Relaxed structures: Na3HS2O8

In Na3HS2O8, one O atom in 32 (site 2 of 8) was replaced by N, F or P. All runs used one cell of 56 atoms, in which the atoms and the lattice relaxed.

Na3HS2O8 (P21/c), relaxed in HSE06:
{"group": "P2_1/c", "cell": {"a": 8.705, "b": 9.686, "c": 9.199, "beta": 108.6}, "sites": [["H", "4e", 0.4017, 0.2322, 0.8833], ["Na", "2a", 0, 0, 0], ["Na", "2d", 0.5, 0, 0.5], ["Na", "4e", 0.112, 0.6562, 0.8691], ["Na", "4e", 0.2341, 0.5024, 0.2704], ["O", "4e", 0.0382, 0.0926, 0.2782], ["O", "4e", 0.0899, 0.1743, 0.8734], ["O", "4e", 0.1121, 0.1355, 0.5493], ["O", "4e", 0.2462, 0.6248, 0.5054], ["O", "4e", 0.3101, 0.1637, 0.4209], ["O", "4e", 0.3392, 0.6413, 0.7815], ["O", "4e", 0.3452, 0.6582, 0.1249], ["O", "4e", 0.4679, 0.1513, 0.8547], ["S", "4e", 0.1356, 0.1796, 0.4059], ["S", "4e", 0.3586, 0.6913, 0.64]]}

Na3HS2O8 (P21/c), relaxed in PBEsol:
{"group": "P2_1/c", "cell": {"a": 8.669, "b": 9.68, "c": 9.16, "beta": 108.52}, "sites": [["H", "4e", 0.3935, 0.2375, 0.8856], ["Na", "2a", 0, 0, 0], ["Na", "2d", 0.5, 0, 0.5], ["Na", "4e", 0.1149, 0.657, 0.8711], ["Na", "4e", 0.2394, 0.5042, 0.2728], ["O", "4e", 0.0361, 0.0914, 0.2757], ["O", "4e", 0.089, 0.1729, 0.8717], ["O", "4e", 0.1127, 0.1348, 0.5507], ["O", "4e", 0.2437, 0.6243, 0.5041], ["O", "4e", 0.3116, 0.1633, 0.4188], ["O", "4e", 0.341, 0.6417, 0.7839], ["O", "4e", 0.3461, 0.6565, 0.1236], ["O", "4e", 0.4661, 0.1505, 0.8576], ["S", "4e", 0.1337, 0.1797, 0.4046], ["S", "4e", 0.3606, 0.6911, 0.6396]]}

Na3HS2O8 (P21/c), relaxed in r2SCAN:
{"group": "P2_1/c", "cell": {"a": 8.672, "b": 9.616, "c": 9.083, "beta": 108.72}, "sites": [["H", "4e", 0.3993, 0.2326, 0.8823], ["Na", "2a", 0, 0, 0], ["Na", "2d", 0.5, 0, 0.5], ["Na", "4e", 0.1131, 0.6557, 0.8713], ["Na", "4e", 0.2353, 0.5029, 0.2732], ["O", "4e", 0.0364, 0.0922, 0.2736], ["O", "4e", 0.0898, 0.173, 0.8733], ["O", "4e", 0.1122, 0.1328, 0.5501], ["O", "4e", 0.2441, 0.6254, 0.5057], ["O", "4e", 0.311, 0.1628, 0.4194], ["O", "4e", 0.3403, 0.6424, 0.7866], ["O", "4e", 0.3474, 0.6555, 0.1267], ["O", "4e", 0.4668, 0.1496, 0.8536], ["S", "4e", 0.135, 0.1791, 0.4045], ["S", "4e", 0.3594, 0.6921, 0.6422]]}

N substituting for O (site 2 of 8) in Na3HS2O8 (P21/c), 1 in 32, spin-polarized, relaxed in HSE06:
56
Lattice="-8.7273 -0.0126 0.0728 3.0019 -0.0349 -8.8531 -0.0142 -9.6709 -0.0435" pbc="T T T"
O -3.577 -8.543 -8.806
O 0.893 -1.329 -8.807
Na -5.612 -0.242 -8.448
O 0.075 -6.488 -8.266
O -4.947 -3.469 -8.314
S 1.549 -6.705 -8.205
O 1.805 -8.116 -7.869
H -0.847 -7.472 -7.877
O -3.098 -6.419 -7.784
Na 1.553 -3.524 -7.669
O -1.507 -8.238 -7.571
S -3.007 -7.873 -7.639
O 2.114 -5.845 -7.154
O -0.639 -3.524 -6.835
Na 0.274 -0.088 -6.822
O -3.597 -8.357 -6.406
Na -4.5 -4.892 -6.427
O -6.207 -0.833 -6.199
O -2.713 -3.418 -5.656
Na -5.818 -7.983 -5.64
S -1.216 -3.007 -5.616
O -6.152 -3.155 -5.532
O -1.172 -1.544 -5.518
H -3.365 -2.682 -5.34
S -5.815 -1.775 -5.136
O 0.699 -8.219 -5.021
O -4.347 -1.689 -4.928
O -5.165 -6.003 -4.418
O -0.635 -3.606 -4.416
Na -3.015 -0.026 -4.39
Na -7.065 -4.621 -4.003
O -6.488 -1.426 -3.883
N -1.417 -8.164 -3.814
S 0.171 -7.844 -3.727
O -4.63 -8.093 -3.373
H -2.004 -7.38 -3.443
O 0.382 -6.439 -3.41
S -4.546 -6.617 -3.22
Na 0.052 -1.517 -3.203
O -3.14 -6.195 -3.113
O 0.613 -8.721 -2.649
Na -1.372 -4.837 -2.453
O -2.156 -1.344 -2.37
Na -5.937 -9.625 -2.054
O -5.279 -6.191 -2.019
O -7.788 -3.933 -1.81
O -4.214 -1.457 -1.15
Na -7.374 -6.368 -1.115
O -2.68 -3.337 -1.077
S -2.72 -1.875 -1.146
O -7.57 -1.654 -1.049
H -4.873 -2.221 -0.891
O -0.876 -6.324 -0.652
S -7.299 -3.067 -0.718
O -5.83 -3.247 -0.577
Na -4.394 -4.93 -0.173

N substituting for O (site 2 of 8) in Na3HS2O8 (P21/c), 1 in 32, spin-polarized, relaxed in PBEsol:
56
Lattice="-8.6929 -0.0154 0.0607 2.9783 -0.0131 -8.7885 -0.0172 -9.6699 -0.0203" pbc="T T T"
O 0.899 -1.291 -8.753
O -3.598 -8.524 -8.737
Na -5.606 -0.193 -8.441
O -4.928 -3.464 -8.259
O 0.032 -6.46 -8.155
S 1.536 -6.665 -8.088
O 1.792 -8.088 -7.758
H -0.761 -7.38 -7.823
O -3.091 -6.381 -7.717
S -2.986 -7.854 -7.567
Na 1.532 -3.464 -7.642
O -1.49 -8.223 -7.528
O 2.075 -5.79 -7.02
O -0.668 -3.503 -6.839
Na 0.22 -0.079 -6.794
Na -4.455 -4.898 -6.368
O -3.584 -8.331 -6.314
O -6.198 -0.815 -6.197
Na -5.789 -8.015 -5.555
O -2.739 -3.411 -5.602
S -1.239 -2.998 -5.593
O -6.125 -3.159 -5.52
O -1.184 -1.519 -5.48
H -3.432 -2.622 -5.299
S -5.799 -1.764 -5.126
O 0.687 -8.242 -4.953
O -4.308 -1.668 -4.926
O -5.155 -5.998 -4.376
O -0.617 -3.61 -4.399
Na -2.969 -0.017 -4.383
Na -7.077 -4.649 -4.057
O -6.457 -1.407 -3.855
N -1.422 -8.182 -3.704
S 0.141 -7.844 -3.652
O 0.376 -6.421 -3.35
O -4.616 -8.115 -3.336
H -2.033 -7.385 -3.335
S -4.524 -6.626 -3.175
Na 0.03 -1.491 -3.221
O -3.096 -6.209 -3.084
O 0.623 -8.713 -2.554
Na -1.366 -4.809 -2.449
O -2.161 -1.367 -2.401
Na -5.882 -9.619 -1.994
O -5.238 -6.196 -1.951
O -7.763 -3.95 -1.843
S -2.727 -1.877 -1.15
Na -7.338 -6.387 -1.085
O -2.675 -3.357 -1.058
O -7.55 -1.646 -1.078
O -4.221 -1.458 -1.132
H -4.934 -2.28 -0.89
S -7.279 -3.069 -0.748
O -0.881 -6.281 -0.61
O -5.784 -3.245 -0.615
Na -4.383 -4.906 -0.111

N substituting for O (site 2 of 8) in Na3HS2O8 (P21/c), 1 in 32, spin-polarized, relaxed in r2SCAN:
56
Lattice="-8.7029 -0.0164 0.0622 2.984 -0.0143 -8.6882 -0.0184 -9.615 -0.0219" pbc="T T T"
O 0.907 -1.285 -8.668
O -3.604 -8.453 -8.62
Na -5.627 -0.155 -8.381
O -4.925 -3.49 -8.183
O 0.042 -6.402 -8.052
S 1.523 -6.607 -7.98
O 1.786 -8.031 -7.68
H -0.845 -7.395 -7.695
O -3.089 -6.335 -7.58
Na 1.557 -3.465 -7.581
O -1.506 -8.183 -7.406
S -3.009 -7.799 -7.45
O 2.069 -5.765 -6.894
O -0.654 -3.468 -6.818
Na 0.271 -0.067 -6.711
Na -4.503 -4.855 -6.272
O -3.592 -8.29 -6.209
O -6.179 -0.803 -6.143
O -2.726 -3.396 -5.611
S -1.225 -2.979 -5.576
Na -5.8 -7.973 -5.485
O -6.151 -3.13 -5.457
O -1.179 -1.513 -5.445
H -3.384 -2.649 -5.284
S -5.802 -1.746 -5.066
O 0.709 -8.228 -4.869
O -4.327 -1.676 -4.849
O -0.626 -3.609 -4.394
O -5.168 -5.977 -4.301
Na -2.996 -0.035 -4.306
Na -7.103 -4.654 -4.051
O -6.475 -1.374 -3.814
N -1.427 -8.139 -3.678
S 0.155 -7.819 -3.588
O -4.603 -8.077 -3.27
H -2.011 -7.369 -3.274
O 0.374 -6.401 -3.301
Na 0.054 -1.539 -3.179
S -4.535 -6.594 -3.104
O -3.127 -6.153 -3.001
O 0.585 -8.677 -2.477
Na -1.353 -4.801 -2.43
O -2.147 -1.35 -2.402
Na -5.928 -9.565 -1.968
O -5.266 -6.189 -1.89
O -7.791 -3.886 -1.87
S -2.709 -1.865 -1.162
O -4.205 -1.437 -1.153
O -2.671 -3.333 -1.079
Na -7.356 -6.285 -1.043
O -7.546 -1.628 -1.033
H -4.873 -2.223 -0.925
S -7.278 -3.056 -0.753
O -0.873 -6.203 -0.58
O -5.801 -3.247 -0.642
Na -4.38 -4.871 -0.112

P substituting for O (site 2 of 8) in Na3HS2O8 (P21/c), 1 in 32, spin-polarized, relaxed in HSE06:
56
Lattice="-8.7182 0.1425 0.0609 2.9912 -0.0226 -9.0645 0.1611 -9.6895 0.0277" pbc="T T T"
O 0.948 -1.353 -8.843
O 0.125 -6.535 -8.562
Na -5.526 -0.036 -8.562
O -4.931 -3.253 -8.45
S 1.661 -6.74 -8.391
H -0.468 -7.219 -8.095
O -3.004 -6.245 -8.053
O 1.85 -8.135 -8.012
S -2.949 -7.715 -7.981
Na 1.592 -3.488 -7.724
O -1.579 -8.167 -7.593
O 2.109 -5.834 -7.349
O -3.887 -8.227 -6.966
Na 0.358 -0.066 -6.955
O -0.597 -3.745 -6.85
Na -4.394 -4.77 -6.643
O -6.141 -0.642 -6.217
Na -2.799 -0.105 -5.958
O -1.06 -1.589 -5.827
S -1.121 -3.051 -5.7
Na -5.727 -7.855 -5.598
O -2.632 -3.426 -5.646
O -6.078 -2.99 -5.626
H -3.247 -2.683 -5.309
S -5.707 -1.627 -5.204
O 0.685 -8.176 -5.137
O -4.227 -1.552 -5.073
O -5.041 -5.772 -4.629
O -0.516 -3.474 -4.443
Na -6.877 -4.398 -3.914
O -6.323 -1.324 -3.909
P -1.865 -8.21 -3.755
S 0.236 -7.864 -3.778
O 0.481 -6.456 -3.434
O -4.656 -7.741 -3.332
S -4.496 -6.269 -3.341
O -3.081 -5.906 -3.205
Na 0.204 -1.501 -3.148
O 0.832 -8.765 -2.786
Na -1.255 -4.776 -2.472
H -1.924 -8.113 -2.352
O -5.268 -5.657 -2.241
O -1.891 -1.454 -2.186
Na -5.649 -9.475 -2.113
O -7.73 -3.727 -1.738
Na -7.23 -6.256 -1.23
O -4.048 -1.425 -1.147
S -2.579 -1.915 -1.009
O -7.46 -1.459 -0.965
O -2.613 -3.376 -0.893
H -4.75 -2.121 -0.851
O -0.77 -6.391 -0.621
S -7.236 -2.879 -0.632
O -5.779 -3.095 -0.449
O -6.317 -8.255 -0.22
Na -4.374 -4.838 -0.171

P substituting for O (site 2 of 8) in Na3HS2O8 (P21/c), 1 in 32, spin-polarized, relaxed in r2SCAN:
56
Lattice="-8.6552 0.1416 0.0997 3.0109 -0.0057 -8.9714 0.1604 -9.601 0.0447" pbc="T T T"
O 1.003 -1.295 -8.783
O 0.149 -6.47 -8.485
Na -5.448 -0.004 -8.456
S 1.693 -6.651 -8.284
O -4.877 -3.144 -8.301
H -0.433 -7.142 -7.976
O 1.892 -8.048 -7.897
O -2.934 -6.139 -7.899
S -2.89 -7.616 -7.832
Na 1.604 -3.417 -7.66
O -1.519 -8.084 -7.429
O 2.113 -5.733 -7.232
Na 0.374 -0.042 -6.903
O -3.844 -8.13 -6.825
O -0.57 -3.723 -6.816
Na -4.358 -4.693 -6.528
O -6.068 -0.628 -6.138
Na -2.728 -0.119 -5.913
O -0.986 -1.572 -5.739
O -2.588 -3.404 -5.559
S -1.067 -3.043 -5.637
Na -5.671 -7.789 -5.478
O -5.981 -2.986 -5.544
H -3.195 -2.647 -5.206
O 0.696 -8.124 -5.066
S -5.632 -1.613 -5.116
O -4.148 -1.518 -4.961
O -4.987 -5.712 -4.55
O -0.441 -3.494 -4.395
Na -6.811 -4.347 -3.83
O -6.272 -1.319 -3.824
P -1.864 -8.151 -3.678
S 0.24 -7.791 -3.707
O 0.486 -6.37 -3.387
O -4.645 -7.673 -3.216
S -4.459 -6.199 -3.246
Na 0.205 -1.463 -3.17
O -3.034 -5.854 -3.102
O 0.843 -8.676 -2.694
Na -1.209 -4.728 -2.429
H -1.917 -8.07 -2.273
O -5.232 -5.551 -2.159
O -1.869 -1.485 -2.229
Na -5.604 -9.409 -2.026
O -7.674 -3.698 -1.677
Na -7.165 -6.188 -1.163
O -4.029 -1.41 -1.171
S -2.555 -1.908 -1.03
O -7.387 -1.404 -0.955
O -2.594 -3.372 -0.871
H -4.731 -2.106 -0.836
O -0.741 -6.312 -0.604
S -7.184 -2.824 -0.583
O -5.724 -3.049 -0.371
O -6.266 -8.169 -0.174
Na -4.332 -4.776 -0.087
